Orthorhombic MgZrNi2 from first principles

MgZrNi2 was built from ScZrNi2 (Amm2) by replacing Sc by Mg.

Structure relaxed by r2SCAN in our DFT code. Relaxed separately: PBEsol (our DFT code).

Computing times, on virtual CPUs of a shared AMD EPYC server
Method | k-points | One run
r2SCAN (our DFT code) | 9×12×12 | 63 s on 1 CPU
PBEsol (our DFT code) | 9×12×12 | 50 s on 1 CPU
revTPSS (VASP) | 9×12×12 | not given
HSE06 (our DFT code) | 7×10×10 | 67 s on 4 CPUs
HSEsol+SOC (our DFT code) | 7×10×10 | 2.4 min on 16 CPUs
One run is the wall time to compute the 4-atom cell from scratch, at fixed geometry with those k-points, plus any analysis of its bands, orbitals and charges, which differs between methods.

The properties listed below are for a state with no moment on Ni. The plasma energy is the unscreened one, from the bands' slopes on the Fermi surface, which was sampled on a fine grid of its own, and not on the k-mesh. It is not the plasmon's energy, which is shifted by transitions between bands. Among metals that have been measured, Drude fits to optical data mostly come within 10% of such values for simple and noble metals. They are up to about 40% lower for transition metals and their compounds, and lower still for strongly correlated ones. The mean over directions is a root mean square. The product ρλ of resistivity and mean free path follows from the Fermi surface alone, which was sampled on a fine grid of its own, and not on the k-mesh. It assumes one mean free path λ for all electrons, and gives neither ρ nor λ by itself. The smaller it is, the less resistivity a thin film's or wire's surfaces add. As a guide to real films it is rough: among metals that have been measured, fits to resistivity against thickness match it for some, and are larger for most, at times tenfold. The mean over directions is a harmonic one.

Property | r2SCAN | PBEsol
Formation energy (eV/atom) | −0.237 | −0.261
Volume per atom (Å³) | 15.85 | 15.56
Drude plasma energy (mean over directions), in eV | 3.94 | 3.87
Resistivity times mean free path, ρλ (mean over directions), in 10⁻¹⁶ Ω m² | 13.3 | 13.2

It has no band gap in r2SCAN, and the states at the Fermi level are mainly Zr d and Ni d. It has none in HSE06 or HSEsol+SOC either.

At 0 K, the machine-learned potential SevenNet-l3i5 finds no imaginary vibration in a supercell of 64 atoms.

The crystal is orthorhombic (Amm2). Its primitive cell in extended XYZ format, in Å:
4
Lattice="3.9062 0 0 0 1.7152 4.7301 0 -1.7152 4.7301" pbc="T T T"
Mg 0 0 0.045
Ni 0 0 2.702
Ni 1.953 0 4.082
Zr 1.953 0 6.77